Relaxed structures: TbSF

In TbSF, every S atom was replaced by O or Te. Each began in the structure of TbSF, and the atoms and the lattice relaxed within its symmetry.

TbSF (P4/nmm), spin-polarized, relaxed in PBEsol (VASP):
{"group": "P4/nmm", "origin": 2, "cell": {"a": 3.754, "c": 6.811}, "sites": [["F", "2a", 0.25, 0.75, 0], ["S", "2c", 0.25, 0.25, 0.3571], ["Tb", "2c", 0.25, 0.25, 0.7714]]}

TbOF (P4/nmm), spin-polarized, relaxed in PBEsol (VASP):
{"group": "P4/nmm", "origin": 2, "cell": {"a": 3.394, "c": 6.097}, "sites": [["F", "2a", 0.25, 0.75, 0], ["O", "2c", 0.25, 0.25, 0.3608], ["Tb", "2c", 0.25, 0.25, 0.7307]]}
